Relaxed structures: Sr2TiRuO6

Biaxial strain was applied to Sr2TiRuO6 in the (001) plane. Positive strain is tensile. The atoms and the rest of the lattice relaxed, so that the only stress is the imposed one.

Sr2TiRuO6 (P4/mmm), -0.75% biaxial strain in the (001) plane, relaxed in PBE (Quantum ESPRESSO):
{"group": "P4/mmm", "cell": {"a": 5.568, "c": 3.906}, "sites": [["O", "1a", 0, 0, 0], ["O", "1c", 0.5, 0.5, 0], ["O", "4k", 0.2525, 0.2525, 0.5], ["Ru", "1b", 0, 0, 0.5], ["Sr", "2f", 0, 0.5, 0], ["Ti", "1d", 0.5, 0.5, 0.5]]}

Sr2TiRuO6 (P4/mmm), +0.75% biaxial strain in the (001) plane, relaxed in PBE (Quantum ESPRESSO):
{"group": "P4/mmm", "cell": {"a": 5.652, "c": 3.871}, "sites": [["O", "1a", 0, 0, 0], ["O", "1c", 0.5, 0.5, 0], ["O", "4k", 0.2524, 0.2524, 0.5], ["Ru", "1b", 0, 0, 0.5], ["Sr", "2f", 0, 0.5, 0], ["Ti", "1d", 0.5, 0.5, 0.5]]}

Sr2TiRuO6 (P4/mmm), +1.5% biaxial strain in the (001) plane, relaxed in PBE (Quantum ESPRESSO):
{"group": "P4/mmm", "cell": {"a": 5.694, "c": 3.856}, "sites": [["O", "1a", 0, 0, 0], ["O", "1c", 0.5, 0.5, 0], ["O", "4k", 0.2524, 0.2524, 0.5], ["Ru", "1b", 0, 0, 0.5], ["Sr", "2f", 0, 0.5, 0], ["Ti", "1d", 0.5, 0.5, 0.5]]}

Sr2TiRuO6 (P4/mmm), +1.5% biaxial strain in the (001) plane, other dimensions held, relaxed in PBE (Quantum ESPRESSO):
{"group": "P4/mmm", "cell": {"a": 5.694, "c": 3.887}, "sites": [["O", "1a", 0, 0, 0], ["O", "1c", 0.5, 0.5, 0], ["O", "4k", 0.2524, 0.2524, 0.5], ["Ru", "1b", 0, 0, 0.5], ["Sr", "2f", 0, 0.5, 0], ["Ti", "1d", 0.5, 0.5, 0.5]]}
